Mn8FeNi3As4 (P-43m)

Mn8FeNi3As4 was built from Mn2FeAs (F-43m) by replacing 75% of the Fe by Ni in an ordered pattern.

Method
VASP relaxed the cell in PBEsol, with PBE PAW potentials (Mn_pv, Fe, Ni, As), a 500 eV cutoff, Gaussian smearing of 0.1 eV. That geometry also served for r2SCAN (VASP). A copy was also relaxed with the machine-learned potential PET-OMat-S.

Computing times, on virtual CPUs of a shared Intel Xeon server
Method | k-points | One run
PBEsol (VASP) | 6×6×6 | not given
r2SCAN (VASP) | 6×6×6 | not given
PET-OMat-S | n/a | under 1 s on 1 CPU
PBEsol+DMFT (w2dynamics) | 8×8×8 | 14 min on 16 CPUs
One run is the wall time to compute the 16-atom cell from scratch, at fixed geometry with those k-points, plus any analysis of its bands, orbitals and charges, which differs between methods. DMFT's k-points and times are for primitive cells, which can have fewer atoms, and one run covers its bands and all the iterations of its loop.

The formation energy's elemental references include antiferromagnetic fcc Mn. Bulk Mn8FeNi3As4 was computed with parallel spins. At its relaxed geometry under PBEsol, one antiparallel start ends within 15 meV per magnetic atom, so the true order is left open.

Structure
data_Mn8FeNi3As4
_symmetry_space_group_name_H-M 'P-43m'
_symmetry_Int_Tables_number 215
_cell_length_a 5.691
_cell_length_b 5.691
_cell_length_c 5.691
_cell_angle_alpha 90
_cell_angle_beta 90
_cell_angle_gamma 90
loop_
_atom_site_label
_atom_site_fract_x
_atom_site_fract_y
_atom_site_fract_z
Mn1 0 0 0.5
Mn2 0.5 0.5 0.5
Mn3 0.2476 0.2476 0.7524
Ni1 0 0.5 0.5
Fe1 0 0 0
As1 0.2489 0.2489 0.2489

Properties
Property | Method and value
Formation energy (eV/atom) | PBEsol gives −0.060, PET-OMat-S gives −0.055
Spin moment per atom (μB) | PBEsol gives 1.02, r2SCAN gives 1.13
Volume per atom (Å³) | PBEsol gives 11.52, PET-OMat-S gives 12.13
Bulk modulus (GPa) | PET-OMat-S gives 149

It has no band gap in PBEsol, and the states at the Fermi level are mainly Mn d. Dynamical mean-field theory (PBEsol+DMFT in w2dynamics; U = 6.6 eV and J = 0.82 eV on Fe d; U = 6 eV and J = 0.76 eV on Mn d; U = 8.5 eV and J = 0.93 eV on Ni d; a static U of 2 eV on As p) describes the paramagnet at 600 K. Such results depend on U and J, and some true Mott insulators stay metals. The paramagnet is a bad metal, in which d electrons of Mn scatter too strongly to form quasiparticles, so it has no mass enhancement. It has unscreened d moments of up to 3.0 μB.

Stability
At 0 K, PET-OMat-S finds no imaginary vibration at the zone centre.